Cs2Ni3P2I2 (Fmm2)

The starting structure is that of Cs2Pt3Se4 (Fmmm), with Pt replaced by Ni and Se replaced by equal parts of P and I in one ordered arrangement.

Method
The geometry is from PBEsol (VASP, 500 eV cutoff) under symmetry constraints. Values from the machine-learned potential MACE-MPA-0 follow a separate relaxation.

Computing times, on virtual CPUs of a shared server
Method | k-points | One run
PBEsol (VASP) | 5×5×5 | 3.6 min on 2 CPUs
MACE-MPA-0 | n/a | under 1 s on 1 CPU
One run is the wall time to compute the 9-atom cell from scratch, at fixed geometry with those k-points, plus any analysis of its bands, orbitals and charges, which differs between methods.

The properties listed below are for a state with no moment on Ni. The formation energy's elemental references include the I2 molecule and orthorhombic P.

Structure
The crystal is orthorhombic, Fmm2 (No. 42), with a = 6.306 Å, b = 14.945 Å, c = 10.877 Å. Its sites are P 8c (0, 0.4244, 0.3343); Ni 8d (0.245, 0, 0.2461), 4a (0, 0, 0.0065); I 8c (0, 0.1263, 0.1675); Cs 8c (0, 0.1437, 0.4988).

Properties
Formation energy (eV/atom): PBEsol gives −0.517, MACE-MPA-0 gives −0.508

Stability
At 0 K, PBEsol finds almost no stiffness against one strain.